Relaxed structures: WSSe

In WSSe, every W atom was replaced by Zr, Sn or Hf. Each began in the structure of WSSe, and the atoms and the lattice relaxed within its symmetry.

WSSe (R3m), relaxed in LDA (GPAW):
{"group": "R3m", "cell": {"a": 3.188, "c": 18.572}, "sites": [["S", "3a", 0, 0, 0.752], ["Se", "3a", 0, 0, 0.5785], ["W", "3a", 0, 0, 0.0034]]}

ZrSSe (R3m), relaxed in optB88-vdW (CP2K):
{"group": "R3m", "cell": {"a": 3.647, "c": 18.926}, "sites": [["S", "3a", 0, 0, 0.7511], ["Se", "3a", 0, 0, 0.5782], ["Zr", "3a", 0, 0, 0.0047]]}

HfSSe (R3m), relaxed in LDA (GPAW):
{"group": "R3m", "cell": {"a": 3.52, "c": 18.26}, "sites": [["Hf", "3a", 0, 0, 0.9954], ["S", "3a", 0, 0, 0.2474], ["Se", "3a", 0, 0, 0.4232]]}

HfSSe (R3m), relaxed in optB88-vdW (CP2K):
{"group": "R3m", "cell": {"a": 3.603, "c": 18.998}, "sites": [["Hf", "3a", 0, 0, 0.9956], ["S", "3a", 0, 0, 0.2498], ["Se", "3a", 0, 0, 0.4206]]}

SnSSe (R3m), held on the lattice of WSSe, relaxed in optB88-vdW (CP2K):
{"group": "R3m", "cell": {"a": 3.267, "c": 19.306}, "sites": [["S", "3a", 0, 0, 0.2332], ["Se", "3a", 0, 0, 0.4427], ["Sn", "3a", 0, 0, 0.9901]]}
